Relaxed structures: Bi2ScAlO6

In Bi2ScAlO6, every Sc atom was replaced by Fe, Y or Lu. Each began in the structure of Bi2ScAlO6, and the atoms and the lattice relaxed within its symmetry.

Bi2FeAlO6 (P4/mmm), spin-polarized, unstable to distortion according to a learned potential, relaxed in PBEsol:
{"group": "P4/mmm", "cell": {"a": 3.76, "c": 7.597}, "sites": [["Al", "1b", 0, 0, 0.5], ["Bi", "2h", 0.5, 0.5, 0.2511], ["Fe", "1a", 0, 0, 0], ["O", "2e", 0, 0.5, 0.5], ["O", "2f", 0, 0.5, 0], ["O", "2g", 0, 0, 0.2523]]}

Bi2FeAlO6 (P4/mmm), spin-polarized, unstable to distortion according to a learned potential, relaxed in r2SCAN (doubtful):
{"group": "P4/mmm", "cell": {"a": 3.813, "c": 7.713}, "sites": [["Al", "1b", 0, 0, 0.5], ["Bi", "2h", 0.5, 0.5, 0.2557], ["Fe", "1a", 0, 0, 0], ["O", "2e", 0, 0.5, 0.5], ["O", "2f", 0, 0.5, 0], ["O", "2g", 0, 0, 0.2607]]}

Bi2YAlO6 (P4/mmm), unstable to distortion according to a learned potential, relaxed in PBEsol:
{"group": "P4/mmm", "cell": {"a": 4.099, "c": 7.847}, "sites": [["Al", "1b", 0, 0, 0.5], ["Bi", "2h", 0.5, 0.5, 0.2681], ["O", "2e", 0, 0.5, 0.5], ["O", "2f", 0, 0.5, 0], ["O", "2g", 0, 0, 0.2764], ["Y", "1a", 0, 0, 0]]}

Bi2YAlO6 (P4/mmm), unstable to distortion according to a learned potential, relaxed in r2SCAN:
{"group": "P4/mmm", "cell": {"a": 4.112, "c": 7.868}, "sites": [["Al", "1b", 0, 0, 0.5], ["Bi", "2h", 0.5, 0.5, 0.2684], ["O", "2e", 0, 0.5, 0.5], ["O", "2f", 0, 0.5, 0], ["O", "2g", 0, 0, 0.2776], ["Y", "1a", 0, 0, 0]]}

Bi2LuAlO6 (P4/mmm), unstable to distortion according to a learned potential, relaxed in PBEsol:
{"group": "P4/mmm", "cell": {"a": 4.046, "c": 7.792}, "sites": [["Al", "1b", 0, 0, 0.5], ["Bi", "2h", 0.5, 0.5, 0.2664], ["Lu", "1a", 0, 0, 0], ["O", "2e", 0, 0.5, 0.5], ["O", "2f", 0, 0.5, 0], ["O", "2g", 0, 0, 0.2732]]}

Bi2LuAlO6 (P4/mmm), unstable to distortion according to a learned potential, relaxed in r2SCAN:
{"group": "P4/mmm", "cell": {"a": 4.057, "c": 7.806}, "sites": [["Al", "1b", 0, 0, 0.5], ["Bi", "2h", 0.5, 0.5, 0.2664], ["Lu", "1a", 0, 0, 0], ["O", "2e", 0, 0.5, 0.5], ["O", "2f", 0, 0.5, 0], ["O", "2g", 0, 0, 0.2742]]}

Bi2LuAlO6 (P4/mmm), held on the lattice of Bi2ScAlO6, relaxed in PBEsol:
{"group": "P4/mmm", "cell": {"a": 3.918, "c": 7.694}, "sites": [["Al", "1b", 0, 0, 0.5], ["Bi", "2h", 0.5, 0.5, 0.2653], ["Lu", "1a", 0, 0, 0], ["O", "2e", 0, 0.5, 0.5], ["O", "2f", 0, 0.5, 0], ["O", "2g", 0, 0, 0.2722]]}

Bi2LuAlO6 (P4/mmm), held on the lattice of Bi2ScAlO6, relaxed in r2SCAN:
{"group": "P4/mmm", "cell": {"a": 3.928, "c": 7.712}, "sites": [["Al", "1b", 0, 0, 0.5], ["Bi", "2h", 0.5, 0.5, 0.265], ["Lu", "1a", 0, 0, 0], ["O", "2e", 0, 0.5, 0.5], ["O", "2f", 0, 0.5, 0], ["O", "2g", 0, 0, 0.2731]]}
